Relaxed structures: GeS2

Hydrostatic pressure was applied to GeS2. The atoms and the lattice relaxed at each pressure.

GeS2 (P42/nmc), relaxed in PBEsol+D3(BJ) (SIESTA) (doubtful: it relaxed to a cell whose proportions differ from the given one's by over 8%):
{"group": "P4_2/nmc", "origin": 2, "cell": {"a": 3.471, "c": 10.334}, "sites": [["Ge", "2a", 0.25, 0.75, 0.25], ["S", "4d", 0.25, 0.25, 0.39]]}

GeS2 (P42/nmc), at 1 GPa, relaxed in HSE06+D3 (VASP):
{"group": "P4_2/nmc", "origin": 2, "cell": {"a": 3.457, "c": 11.012}, "sites": [["Ge", "2a", 0.25, 0.75, 0.25], ["S", "4d", 0.25, 0.25, 0.377]]}

GeS2 (P42/nmc), at 1 GPa, relaxed in rVV10 (our DFT code):
{"group": "P4_2/nmc", "origin": 2, "cell": {"a": 3.526, "c": 10.639}, "sites": [["Ge", "2a", 0.25, 0.75, 0.25], ["S", "4d", 0.25, 0.25, 0.3849]]}

GeS2 (P42/nmc), at 1 GPa, relaxed in r2SCAN+D3(BJ) (our DFT code):
{"group": "P4_2/nmc", "origin": 2, "cell": {"a": 3.461, "c": 10.735}, "sites": [["Ge", "2a", 0.25, 0.75, 0.25], ["S", "4d", 0.25, 0.25, 0.3809]]}

GeS2 (P42/nmc), at 1 GPa, relaxed in PBEsol+D3(BJ) (SIESTA) (doubtful: it relaxed to a cell whose proportions differ from the given one's by over 8%):
{"group": "P4_2/nmc", "origin": 2, "cell": {"a": 3.46, "c": 10.154}, "sites": [["Ge", "2a", 0.25, 0.75, 0.25], ["S", "4d", 0.25, 0.25, 0.3924]]}

GeS2 (P42/nmc), at 2 GPa, relaxed in HSE06+D3 (VASP):
{"group": "P4_2/nmc", "origin": 2, "cell": {"a": 3.445, "c": 10.708}, "sites": [["Ge", "2a", 0.25, 0.75, 0.25], ["S", "4d", 0.25, 0.25, 0.3805]]}

GeS2 (P42/nmc), at 2 GPa, relaxed in rVV10 (our DFT code):
{"group": "P4_2/nmc", "origin": 2, "cell": {"a": 3.513, "c": 10.46}, "sites": [["Ge", "2a", 0.25, 0.75, 0.25], ["S", "4d", 0.25, 0.25, 0.3871]]}

GeS2 (P42/nmc), at 2 GPa, relaxed in r2SCAN+D3(BJ) (our DFT code):
{"group": "P4_2/nmc", "origin": 2, "cell": {"a": 3.45, "c": 10.531}, "sites": [["Ge", "2a", 0.25, 0.75, 0.25], ["S", "4d", 0.25, 0.25, 0.3833]]}

GeS2 (P42/nmc), at 2 GPa, relaxed in PBEsol+D3(BJ) (SIESTA):
{"group": "P4_2/nmc", "origin": 2, "cell": {"a": 3.448, "c": 10.011}, "sites": [["Ge", "2a", 0.25, 0.75, 0.25], ["S", "4d", 0.25, 0.25, 0.3944]]}

GeS2 (P42/nmc), at 3 GPa, relaxed in HSE06+D3 (VASP):
{"group": "P4_2/nmc", "origin": 2, "cell": {"a": 3.432, "c": 10.501}, "sites": [["Ge", "2a", 0.25, 0.75, 0.25], ["S", "4d", 0.25, 0.25, 0.3831]]}

GeS2 (P42/nmc), at 3 GPa, relaxed in rVV10 (our DFT code):
{"group": "P4_2/nmc", "origin": 2, "cell": {"a": 3.501, "c": 10.316}, "sites": [["Ge", "2a", 0.25, 0.75, 0.25], ["S", "4d", 0.25, 0.25, 0.3889]]}

GeS2 (P42/nmc), at 3 GPa, relaxed in r2SCAN+D3(BJ) (our DFT code):
{"group": "P4_2/nmc", "origin": 2, "cell": {"a": 3.439, "c": 10.369}, "sites": [["Ge", "2a", 0.25, 0.75, 0.25], ["S", "4d", 0.25, 0.25, 0.3854]]}

GeS2 (P42/nmc), at 3 GPa, relaxed in PBEsol+D3(BJ) (SIESTA):
{"group": "P4_2/nmc", "origin": 2, "cell": {"a": 3.436, "c": 9.893}, "sites": [["Ge", "2a", 0.25, 0.75, 0.25], ["S", "4d", 0.25, 0.25, 0.3961]]}

GeS2 (P42/nmc), at 4 GPa, relaxed in HSE06+D3 (VASP):
{"group": "P4_2/nmc", "origin": 2, "cell": {"a": 3.421, "c": 10.338}, "sites": [["Ge", "2a", 0.25, 0.75, 0.25], ["S", "4d", 0.25, 0.25, 0.3852]]}

GeS2 (P42/nmc), at 4 GPa, relaxed in rVV10 (our DFT code):
{"group": "P4_2/nmc", "origin": 2, "cell": {"a": 3.489, "c": 10.196}, "sites": [["Ge", "2a", 0.25, 0.75, 0.25], ["S", "4d", 0.25, 0.25, 0.3904]]}

GeS2 (P42/nmc), at 4 GPa, relaxed in r2SCAN+D3(BJ) (our DFT code):
{"group": "P4_2/nmc", "origin": 2, "cell": {"a": 3.428, "c": 10.24}, "sites": [["Ge", "2a", 0.25, 0.75, 0.25], ["S", "4d", 0.25, 0.25, 0.387]]}

GeS2 (P42/nmc), at 4 GPa, relaxed in PBEsol+D3(BJ) (SIESTA):
{"group": "P4_2/nmc", "origin": 2, "cell": {"a": 3.424, "c": 9.798}, "sites": [["Ge", "2a", 0.25, 0.75, 0.25], ["S", "4d", 0.25, 0.25, 0.3974]]}
